Crystal record: Cd6S5Te (C2)

The starting structure is that of CdS (F-43m), with 1/6 of the S replaced by Te in one ordered arrangement.

Our DFT code relaxed the cell in r2SCAN, with our DFT code's soft PAW datasets, plane waves to 500 eV, Gaussian smearing of 0.02 eV. That geometry also served for the hybrid HSE06@PBE (GPAW). A copy was also relaxed with PBEsol (our DFT code) and the machine-learned potential PET-MAD-S 1.6.

Computing times, on virtual CPUs of a shared Intel Xeon (Granite Rapids) server
Method | k-points | One run
r2SCAN (our DFT code) | 5×5×4 | 2 min on 6 CPUs
r2SCAN (VASP) | 5×5×4 | not given
PBEsol (our DFT code) | 5×5×4 | 3.1 min on 2 CPUs
HSE06@PBE (GPAW) | 3×3×2 | not given
PET-MAD-S 1.6 | n/a | under 1 s on 1 CPU
One run is the wall time to compute the 12-atom cell from scratch, at fixed geometry with those k-points, plus any analysis of its bands, orbitals and charges, which differs between methods.

Spin-orbit coupling is left out of the properties listed below, though the crystal holds Te. The formation energy's elemental references include the S8 molecule.

Monoclinic, C2 (No. 5), with a = 13.382 Å, b = 5.986 Å, c = 8.469 Å, β = 108.4°
S 4c (0.1705, 0.415, 0.342), 4c (0.1664, 0.417, 0.826), 2b (0, 0.916, 1/2)
Cd 4c (0.1794, 0.192, 0.090), 4c (0.1664, 0.161, 0.582), 4c (0.0027, 0.647, 0.267)
Te 2a (0, 0.921, 0)

Property | Method and value
Band gap (eV) | r2SCAN gives 1.29, HSE06@PBE gives 1.65, PBEsol gives 0.78
Formation energy (eV/atom) | r2SCAN gives −0.766, PBEsol gives −0.585, PET-MAD-S 1.6 gives −0.770
Volume per atom (Å³) | r2SCAN gives 26.82, PBEsol gives 26.08, PET-MAD-S 1.6 gives 26.80
Bulk modulus (GPa) | PET-MAD-S 1.6 gives 56
Harmonic-mean electron mass (m_e) | r2SCAN gives 0.137
Harmonic-mean hole mass (m_e) | r2SCAN gives 0.34

In r2SCAN the gap is direct; the valence edge is mainly S p and Te p; the conduction edge is mainly Cd s and S s.

At 0 K, PBEsol finds no imaginary vibration at the zone centre.